Relaxed structures: NbMo2SSe5

In NbMo2SSe5, a fraction x of the Mo atoms was replaced by W. Every composition used one cell of 9 atoms with 2 of these sites, and the atoms and the lattice relaxed.

NbMo2SSe5 (Cm), relaxed in rev-vdW-DF2 (VASP):
{"group": "Cm", "cell": {"a": 17.368, "b": 3.345, "c": 6.582, "beta": 106.93}, "sites": [["Mo", "2a", 0.0531, 0.5, 0.9957], ["Mo", "2a", 0.3882, 0.5, 0.9991], ["Nb", "2a", 0.2248, 0, 0.9952], ["S", "2a", 0.2532, 0.5, 0.7546], ["Se", "2a", 0.0806, 0, 0.7324], ["Se", "2a", 0.1385, 0, 0.2592], ["Se", "2a", 0.3091, 0.5, 0.2713], ["Se", "2a", 0.4132, 0, 0.7347], ["Se", "2a", 0.4729, 0, 0.2607]]}

NbMoWSSe5 (Cm), relaxed in rev-vdW-DF2 (VASP):
{"group": "Cm", "cell": {"a": 17.367, "b": 3.342, "c": 6.613, "beta": 106.8}, "sites": [["Mo", "2a", 0.4465, 0, 0.0041], ["Nb", "2a", 0.2754, 0.5, 0.0043], ["S", "2a", 0.2466, 0, 0.2448], ["Se", "2a", 0.0273, 0.5, 0.7399], ["Se", "2a", 0.0867, 0.5, 0.2651], ["Se", "2a", 0.1912, 0, 0.7294], ["Se", "2a", 0.3615, 0.5, 0.7417], ["Se", "2a", 0.419, 0.5, 0.2665], ["W", "2a", 0.1122, 0, 0.0011]]}

NbW2SSe5 (Cm), relaxed in rev-vdW-DF2 (VASP):
{"group": "Cm", "cell": {"a": 17.354, "b": 3.342, "c": 6.642, "beta": 106.71}, "sites": [["Nb", "2a", 0.275, 0.5, 0.0042], ["S", "2a", 0.2463, 0, 0.2437], ["Se", "2a", 0.0274, 0.5, 0.7401], ["Se", "2a", 0.0868, 0.5, 0.265], ["Se", "2a", 0.1911, 0, 0.7307], ["Se", "2a", 0.3617, 0.5, 0.7422], ["Se", "2a", 0.4191, 0.5, 0.2659], ["W", "2a", 0.1121, 0, 0.0012], ["W", "2a", 0.4468, 0, 0.004]]}
